Relaxed structures: Pd2SiGe

Films of Pd2SiGe with (010) faces were cut to different thicknesses. Each has the bulk's composition, and bare surfaces. Indices refer to the conventional cell of the ordered crystal (Pmc21). The in-plane lattice was held at the bulk's, and all atoms relaxed.

The (010) surface of Pd2SiGe (Pmc21), 6.2 Å film, relaxed in PBEsol:
8
Lattice="5.6196 0 0 0 3.5165 0 0 0 18.3557" pbc="T T F"
Pd 2.722 2.637 6.719
Ge 0.981 0.879 7.087
Si 4.666 2.637 8.067
Pd 2.869 0.879 8.854
Pd 0.059 0.879 9.502
Si 1.857 2.637 10.289
Ge 3.791 0.879 11.269
Pd 5.532 2.637 11.637

The (010) surface of Pd2SiGe (Pmc21), 12.3 Å film, relaxed in PBEsol:
16
Lattice="5.6196 0 0 0 3.5165 0 0 0 24.5096" pbc="T T F"
Pd 2.707 2.637 6.732
Ge 0.94 0.879 7.068
Si 4.658 2.637 8.058
Pd 2.846 0.879 8.859
Pd 0.061 0.879 9.534
Si 1.785 2.637 10.218
Ge 3.848 0.879 11.187
Pd 0.014 2.637 11.874
Pd 2.824 2.637 12.635
Ge 1.038 0.879 13.323
Si 4.595 2.637 14.291
Pd 2.871 0.879 14.976
Pd 0.036 0.879 15.651
Si 1.848 2.637 16.452
Ge 3.749 0.879 17.442
Pd 5.516 2.637 17.777

The (010) surface of Pd2SiGe (Pmc21), 18.5 Å film, relaxed in PBEsol:
24
Lattice="5.6196 0 0 0 3.5165 0 0 0 30.6635" pbc="T T F"
Pd 2.702 2.637 6.737
Ge 0.92 0.879 7.069
Si 4.656 2.637 8.06
Pd 2.837 0.879 8.861
Pd 0.049 0.879 9.54
Si 1.776 2.637 10.213
Ge 3.832 0.879 11.191
Pd 0.009 2.637 11.873
Pd 2.816 2.637 12.653
Ge 1.027 0.879 13.317
Si 4.606 2.637 14.277
Pd 2.868 0.879 14.978
Pd 0.058 0.879 15.685
Si 1.796 2.637 16.386
Ge 3.837 0.879 17.347
Pd 0.006 2.637 18.011
Pd 2.819 2.637 18.79
Ge 1.022 0.879 19.472
Si 4.586 2.637 20.451
Pd 2.859 0.879 21.123
Pd 0.027 0.879 21.803
Si 1.846 2.637 22.604
Ge 3.73 0.879 23.595
Pd 5.512 2.637 23.926
